Relaxed structures: Cr8Ru5

The outermost plane of Cr on both faces of a (10-11) film of Cr8Ru5 was replaced by Fe, Mo or Ta. The film has 26 atoms in its cell. They relaxed, at the in-plane lattice that an earlier step gave it.

A (10-11) film of Cr8Ru5, about 8 Å thick, relaxed in PBEsol:
26
Lattice="9.0671 -0.0001 0 -1.1694 4.4541 0 0 0 20.5288" pbc="T T F"
Cr 5.631 1.478 6.788
Ru 3.847 3.391 6.984
Ru 6.689 4.137 7.103
Cr 1.239 1.417 7.763
Cr 0.606 3.829 7.763
Cr 3.737 0.981 7.957
Ru 7.951 2.088 8.113
Cr 6.196 0.441 8.735
Cr 5.614 2.659 8.735
Cr 2.987 3.165 9.068
Ru 7.494 4.348 9.618
Cr 0.574 2.531 9.743
Ru 2.231 0.586 9.959
Ru 4.497 1.181 10.57
Cr 4.985 3.689 10.786
Ru 7.132 1.873 10.911
Cr 2.572 3.056 11.461
Cr 0.532 1.325 11.794
Cr -0.055 3.561 11.794
Ru 6.675 4.133 12.416
Cr 2.991 0.785 12.572
Cr 5.489 0.35 12.766
Cr 4.953 2.392 12.766
Ru 7.937 2.084 13.426
Ru 1.712 2.83 13.544
Cr 1.098 0.288 13.741

A (10-11) film of Cr8Ru5, about 8 Å thick, relaxed in r2SCAN:
26
Lattice="9.0671 -0.0001 0 -1.1694 4.4541 0 0 0 20.5288" pbc="T T F"
Cr 5.616 1.474 6.766
Ru 3.784 3.374 6.961
Ru 6.687 4.136 7.074
Cr 1.247 1.431 7.74
Cr 0.619 3.82 7.74
Cr 3.724 0.978 7.947
Ru 7.97 2.092 8.094
Cr 6.191 0.447 8.707
Cr 5.612 2.652 8.707
Cr 2.997 3.167 9.061
Ru 7.47 4.342 9.613
Cr 0.572 2.531 9.735
Ru 2.229 0.585 9.959
Ru 4.499 1.181 10.57
Cr 4.987 3.69 10.794
Ru 7.156 1.879 10.916
Cr 2.562 3.053 11.468
Cr 0.537 1.319 11.822
Cr -0.053 3.569 11.822
Ru 6.656 4.128 12.435
Cr 3.004 0.789 12.582
Cr 5.482 0.336 12.789
Cr 4.94 2.4 12.789
Ru 7.939 2.084 13.455
Ru 1.775 2.847 13.568
Cr 1.112 0.292 13.763

A (10-11) film of Cr8Ru5, about 8 Å thick, with Fe for the outermost Cr, spin-polarized, relaxed in PBEsol:
26
Lattice="9.0671 -0.0001 0 -1.1694 4.4541 0 0 0 19.9553" pbc="T T F"
Fe 5.776 1.517 6.369
Ru 3.904 3.405 6.724
Ru 6.676 4.133 6.816
Cr 1.309 1.47 7.48
Cr 0.692 3.817 7.48
Cr 3.743 0.983 7.681
Ru 7.984 2.096 7.802
Cr 6.206 0.455 8.429
Cr 5.629 2.652 8.429
Cr 2.989 3.165 8.823
Ru 7.466 4.341 9.345
Cr 0.558 2.527 9.47
Ru 2.218 0.582 9.679
Ru 4.511 1.184 10.276
Cr 5.001 3.693 10.485
Ru 7.16 1.88 10.61
Cr 2.57 3.055 11.132
Cr 0.523 1.312 11.526
Cr -0.07 3.568 11.526
Ru 6.642 4.124 12.153
Cr 2.985 0.784 12.274
Cr 5.42 0.297 12.475
Cr 4.867 2.404 12.475
Ru 7.95 2.087 13.139
Ru 1.655 2.815 13.231
Fe 0.952 0.25 13.586

A (10-11) film of Cr8Ru5, about 8 Å thick, with Fe for the outermost Cr, spin-polarized, relaxed in r2SCAN (doubtful):
26
Lattice="9.0671 -0.0001 0 -1.1694 4.4541 0 0 0 19.9553" pbc="T T F"
Fe 6.052 1.589 6.125
Ru 4.22 3.488 6.495
Ru 6.794 4.164 6.785
Cr 3.738 0.981 7.364
Cr 1.187 1.447 7.463
Cr 0.576 3.777 7.463
Ru 7.975 2.094 7.803
Cr 6.193 0.454 8.337
Cr 5.618 2.647 8.337
Cr 2.972 3.161 8.67
Ru 7.442 4.334 9.383
Cr 0.544 2.523 9.569
Ru 2.243 0.589 9.711
Ru 4.485 1.178 10.244
Cr 5.015 3.697 10.387
Ru 7.184 1.886 10.573
Cr 2.587 3.06 11.286
Cr 0.535 1.312 11.618
Cr -0.059 3.574 11.618
Ru 6.651 4.127 12.152
Cr 5.541 0.32 12.492
Cr 4.983 2.443 12.492
Cr 2.99 0.785 12.591
Ru 7.832 2.056 13.17
Ru 1.339 2.732 13.46
Fe 0.676 0.178 13.83

A (10-11) film of Cr8Ru5, about 8 Å thick, with Mo for the outermost Cr, relaxed in PBEsol:
26
Lattice="9.0671 -0.0001 0 -1.1694 4.4541 0 0 0 19.9553" pbc="T T F"
Mo 5.689 1.494 6.319
Ru 3.817 3.383 6.676
Ru 6.712 4.143 6.798
Cr 1.274 1.46 7.478
Cr 0.658 3.808 7.478
Cr 3.699 0.971 7.687
Ru 7.978 2.095 7.82
Cr 6.202 0.44 8.432
Cr 5.619 2.663 8.432
Cr 3 3.168 8.815
Ru 7.477 4.343 9.344
Cr 0.562 2.528 9.475
Ru 2.223 0.584 9.678
Ru 4.505 1.183 10.277
Cr 4.997 3.692 10.481
Ru 7.149 1.877 10.612
Cr 2.559 3.052 11.141
Cr 0.526 1.326 11.523
Cr -0.06 3.557 11.523
Ru 6.648 4.126 12.135
Cr 3.03 0.795 12.268
Cr 5.454 0.306 12.477
Cr 4.901 2.413 12.477
Ru 7.914 2.078 13.157
Ru 1.742 2.838 13.28
Mo 1.039 0.273 13.636

A (10-11) film of Cr8Ru5, about 8 Å thick, with Mo for the outermost Cr, relaxed in r2SCAN:
26
Lattice="9.0671 -0.0001 0 -1.1694 4.4541 0 0 0 19.9553" pbc="T T F"
Mo 5.657 1.485 6.291
Ru 3.763 3.369 6.652
Ru 6.714 4.143 6.771
Cr 1.265 1.466 7.463
Cr 0.653 3.798 7.463
Cr 3.676 0.965 7.673
Ru 7.981 2.095 7.806
Cr 6.193 0.441 8.404
Cr 5.611 2.658 8.404
Cr 3.004 3.169 8.803
Ru 7.456 4.338 9.336
Cr 0.56 2.527 9.466
Ru 2.221 0.583 9.683
Ru 4.507 1.183 10.272
Cr 4.999 3.693 10.489
Ru 7.17 1.882 10.619
Cr 2.555 3.051 11.153
Cr 0.535 1.325 11.551
Cr -0.052 3.563 11.551
Ru 6.645 4.125 12.15
Cr 3.052 0.801 12.282
Cr 5.463 0.3 12.492
Cr 4.906 2.422 12.492
Ru 7.912 2.077 13.185
Ru 1.796 2.852 13.304
Mo 1.072 0.281 13.664

A (10-11) film of Cr8Ru5, about 8 Å thick, with Ta for the outermost Cr, relaxed in PBEsol:
26
Lattice="9.0671 -0.0001 0 -1.1694 4.4541 0 0 0 19.9553" pbc="T T F"
Ta 5.879 1.544 6.157
Ru 3.885 3.4 6.638
Ru 6.665 4.13 6.78
Cr 1.283 1.432 7.465
Cr 0.652 3.837 7.465
Cr 3.736 0.981 7.708
Ru 7.968 2.092 7.846
Cr 6.171 0.433 8.437
Cr 5.588 2.654 8.437
Cr 2.968 3.16 8.825
Ru 7.493 4.348 9.36
Cr 0.543 2.523 9.504
Ru 2.222 0.583 9.659
Ru 4.506 1.183 10.296
Cr 5.016 3.697 10.451
Ru 7.133 1.873 10.596
Cr 2.591 3.061 11.131
Cr 0.558 1.333 11.519
Cr -0.029 3.567 11.519
Ru 6.659 4.129 12.11
Cr 2.993 0.786 12.247
Cr 5.445 0.334 12.49
Cr 4.907 2.384 12.49
Ru 7.961 2.09 13.176
Ru 1.674 2.82 13.317
Ta 0.849 0.223 13.798

A (10-11) film of Cr8Ru5, about 8 Å thick, with Ta for the outermost Cr, relaxed in r2SCAN:
26
Lattice="9.0671 -0.0001 0 -1.1694 4.4541 0 0 0 19.9553" pbc="T T F"
Ta 5.878 1.543 6.127
Ru 3.855 3.393 6.612
Ru 6.659 4.129 6.748
Cr 1.284 1.431 7.442
Cr 0.652 3.839 7.442
Cr 3.725 0.978 7.699
Ru 7.979 2.095 7.828
Cr 6.167 0.434 8.414
Cr 5.585 2.651 8.414
Cr 2.97 3.16 8.816
Ru 7.481 4.345 9.351
Cr 0.537 2.522 9.504
Ru 2.223 0.584 9.656
Ru 4.505 1.183 10.3
Cr 5.022 3.699 10.451
Ru 7.145 1.876 10.605
Cr 2.589 3.06 11.139
Cr 0.561 1.332 11.541
Cr -0.026 3.569 11.541
Ru 6.647 4.126 12.128
Cr 3.004 0.789 12.257
Cr 5.445 0.336 12.513
Cr 4.907 2.382 12.513
Ru 7.967 2.092 13.208
Ru 1.704 2.828 13.344
Ta 0.85 0.223 13.829
